Relaxed structures: La3Al3N2O6

A uniaxial stress strained La3Al3N2O6 along [010]. Positive strain is tensile. Indices refer to the conventional cell of the ordered crystal (Cm). The atoms and the rest of the lattice relaxed, so that the only stress is the imposed one.

La3Al3N2O6 (Cm), -3% uniaxial strain along [010], relaxed in PBEsol (VASP):
{"group": "Cm", "cell": {"a": 12.25, "b": 5.67, "c": 7.197, "beta": 124.56}, "sites": [["Al", "2a", 0.1326, 0, 0.8973], ["Al", "4b", 0.2007, 0.2723, 0.4867], ["La", "2a", 0.3096, 0.5, 0.0996], ["La", "2a", 0.4596, 0, 0.5041], ["La", "2a", 0.4758, 0, 0.0098], ["N", "2a", 0.2353, 0.5, 0.3299], ["N", "2a", 0.2933, 0, 0.6], ["O", "2a", 0.222, 0.5, 0.6928], ["O", "2a", 0.3, 0, 0.0837], ["O", "4b", 0.022, 0.2385, 0.3129], ["O", "4b", 0.0632, 0.2679, 0.8418]]}

La3Al3N2O6 (Cm), -1.5% uniaxial strain along [010], relaxed in PBEsol (VASP):
{"group": "Cm", "cell": {"a": 12.202, "b": 5.758, "c": 7.177, "beta": 124.7}, "sites": [["Al", "2a", 0.131, 0, 0.8986], ["Al", "4b", 0.2016, 0.2732, 0.4869], ["La", "2a", 0.3114, 0.5, 0.1014], ["La", "2a", 0.4602, 0, 0.5044], ["La", "2a", 0.4752, 0, 0.009], ["N", "2a", 0.2357, 0.5, 0.3305], ["N", "2a", 0.2918, 0, 0.5965], ["O", "2a", 0.2231, 0.5, 0.6934], ["O", "2a", 0.2996, 0, 0.0841], ["O", "4b", 0.0218, 0.2392, 0.3124], ["O", "4b", 0.0626, 0.2663, 0.8418]]}

La3Al3N2O6 (Cm), +1.5% uniaxial strain along [010], relaxed in PBEsol (VASP):
{"group": "Cm", "cell": {"a": 12.102, "b": 5.933, "c": 7.135, "beta": 124.95}, "sites": [["Al", "2a", 0.1277, 0, 0.8989], ["Al", "4b", 0.2035, 0.2748, 0.4879], ["La", "2a", 0.316, 0.5, 0.1063], ["La", "2a", 0.4612, 0, 0.505], ["La", "2a", 0.4743, 0, 0.0076], ["N", "2a", 0.2366, 0.5, 0.3319], ["N", "2a", 0.289, 0, 0.5904], ["O", "2a", 0.2251, 0.5, 0.6949], ["O", "2a", 0.2987, 0, 0.0841], ["O", "4b", 0.0218, 0.2408, 0.312], ["O", "4b", 0.0604, 0.2623, 0.8406]]}

La3Al3N2O6 (Cm), +3% uniaxial strain along [010], relaxed in PBEsol (VASP):
{"group": "Cm", "cell": {"a": 12.051, "b": 6.021, "c": 7.112, "beta": 125.06}, "sites": [["Al", "2a", 0.126, 0, 0.8985], ["Al", "4b", 0.2046, 0.2755, 0.4885], ["La", "2a", 0.3189, 0.5, 0.1094], ["La", "2a", 0.4616, 0, 0.5053], ["La", "2a", 0.474, 0, 0.0069], ["N", "2a", 0.237, 0.5, 0.3326], ["N", "2a", 0.2877, 0, 0.5876], ["O", "2a", 0.2261, 0.5, 0.696], ["O", "2a", 0.2983, 0, 0.0838], ["O", "4b", 0.0218, 0.2417, 0.312], ["O", "4b", 0.0588, 0.2599, 0.8395]]}

La3Al3N2O6 (Cm), +3% uniaxial strain along [010], other dimensions held, relaxed in PBEsol (VASP):
{"group": "Cm", "cell": {"a": 12.152, "b": 6.021, "c": 7.157, "beta": 124.84}, "sites": [["Al", "2a", 0.128, 0, 0.902], ["Al", "4b", 0.2033, 0.275, 0.4869], ["La", "2a", 0.3171, 0.5, 0.1085], ["La", "2a", 0.4628, 0, 0.5067], ["La", "2a", 0.4744, 0, 0.0074], ["N", "2a", 0.2354, 0.5, 0.3304], ["N", "2a", 0.2878, 0, 0.5869], ["O", "2a", 0.2245, 0.5, 0.6933], ["O", "2a", 0.2988, 0, 0.085], ["O", "4b", 0.0217, 0.2426, 0.3115], ["O", "4b", 0.0606, 0.2601, 0.8415]]}
